Crystal record: Gd2CoTiO6 (Fm-3m)

Gd2CoTiO6 was modelled from La2CoTiO6 (Fm-3m) by replacing La by Gd.

Structure relaxed by PBEsol in our DFT code. Also run on that structure: rev-vdW-DF2+U (VASP; U = 6 eV on Pr f, U = 6 eV on Gd f). Relaxed separately: the machine-learned potential PET-OMat-S.

Computing times, on virtual CPUs of a shared Intel Xeon (Granite Rapids) server
Method | k-points | One run
PBEsol (our DFT code) | 7×7×7 | 2.1 min on 1 CPU
rev-vdW-DF2+U (VASP) | 7×7×7 | not given
r2SCAN (our DFT code) | 7×7×7 | 2.8 min on 1 CPU
HSE06 (our DFT code) | 4×4×4 | 1.9 min on 4 CPUs
PET-OMat-S | n/a | under 1 s on 1 CPU
One run is the wall time to compute the 10-atom cell from scratch, at fixed geometry with those k-points, plus any analysis of its bands, orbitals and charges, which differs between methods.

A machine-learned potential finds that this structure, once disturbed, distorts and gains at least 207 meV per atom. The density of states is a broadened average over interpolated bands, and can be 20% or more from the value at the Fermi level itself. PBEsol often misses the gap of magnetic compounds like this one. PBEsol: Without U the 4f levels lie too near the Fermi level. rev-vdW-DF2+U: The 4f electrons are frozen in the core as in Lu3+, so there are no 4f levels or moments; an open 4f shell can settle in one of several states. Bulk Gd2CoTiO6 was computed with parallel spins. At its relaxed geometry under PBEsol, one antiparallel start ends within 15 meV per magnetic atom, so the true order is left open. A review of the runs doubts the spin moment per atom from HSE06 (our DFT code), as the run may have ended in a false, metastable or unconverged electronic or spin state.

The crystal is cubic (Fm-3m). Its primitive cell in POSCAR format:
Gd2CoTiO6
1.0
0 3.7796 3.7796
3.7796 0 3.7796
3.7796 3.7796 0
O Ti Co Gd
6 1 1 2
Direct
0.2522 0.7478 0.2522
0.2522 0.7478 0.7478
0.7478 0.2522 0.7478
0.7478 0.2522 0.2522
0.7478 0.7478 0.2522
0.2522 0.2522 0.7478
0 0 0
0.5 0.5 0.5
0.75 0.75 0.75
0.25 0.25 0.25

Method | Formation energy (eV/atom) | Spin moment per atom (μB) | Volume per atom (Å³) | Density of states at E_F (states/eV per atom)
PBEsol | −2.733 | 1.43 | 10.80 | 1.04
rev-vdW-DF2+U | n/a | 1.50 | n/a | 0.25
PET-OMat-S | n/a | n/a | 11.48 | n/a

It has no band gap in PBEsol, and the states at the Fermi level are mainly Gd f.

At 0 K, PET-OMat-S finds it unstable, with imaginary vibration at the zone centre (down to 276i cm⁻¹).